Computed properties of Hf3Zr3Ir4Cu2 (C2/m)

This crystal was built from Zr3Co2Cu (Cmmm) by replacing Co by Ir, then replacing 50% of the Zr by Hf in an ordered pattern.

How was it computed?
VASP relaxed the cell in r2SCAN, with PBE PAW potentials (Cu, Zr_sv, Hf_pv, Ir), a 500 eV cutoff, Gaussian smearing of 0.1 eV. A copy was also relaxed with PBEsol (GPAW) and the machine-learned potential SevenNet-0.

Computing times, on virtual CPUs of a shared Intel Xeon server
Method | k-points | One run
r2SCAN (VASP) | 6×6×5 | not given
r2SCAN (GPAW) | 6×6×5 | 6.4 min on 8 CPUs
PBEsol (GPAW) | 6×6×5 | 2.5 min on 8 CPUs
SCAN+rVV10 (VASP) | 6×6×5 | not given
SevenNet-0 | n/a | under 1 s on 1 CPU
One run is the wall time to compute the 12-atom cell from scratch, at fixed geometry with those k-points, plus any analysis of its bands, orbitals and charges, which differs between methods.

A machine-learned potential finds that this structure, once disturbed, distorts and gains at least 7 meV per atom. The density of states is a broadened average over interpolated bands, and can be 20% or more from the value at the Fermi level itself.

Where are the atoms?
The crystal is monoclinic (C2/m). Its primitive cell in extended XYZ format, in Å:
12
Lattice="3.3162 4.5696 -0.003 3.3162 -4.5696 0.003 0 2.2893 -6.8763" pbc="T T T"
Ir 1.66 2.287 -4.582
Ir 4.972 2.287 -4.582
Ir 4.972 0.002 -2.294
Ir 1.66 0.002 -2.294
Cu 1.658 2.285 -0.001
Cu 1.658 -2.285 0.001
Hf 0 0 0
Hf 3.316 2.287 -2.268
Hf 3.316 0.003 -4.608
Zr 3.316 0 0
Zr 3.316 -2.284 -2.259
Zr 3.316 4.573 -4.617

What does the calculation predict?
Formation energy (eV/atom): r2SCAN gives −0.741, PBEsol gives −0.644, SevenNet-0 gives −0.621
Volume per atom (Å³): r2SCAN gives 17.36, PBEsol gives 17.03, SevenNet-0 gives 17.82
Bulk modulus (GPa): SevenNet-0 gives 154
Density of states within 0.4 eV of E_F (states/eV per atom): r2SCAN gives 0.58, PBEsol gives 0.65

It has no band gap in r2SCAN.

What is known of its stability?
At 0 K, SevenNet-0 finds a vibration that is very soft or unstable.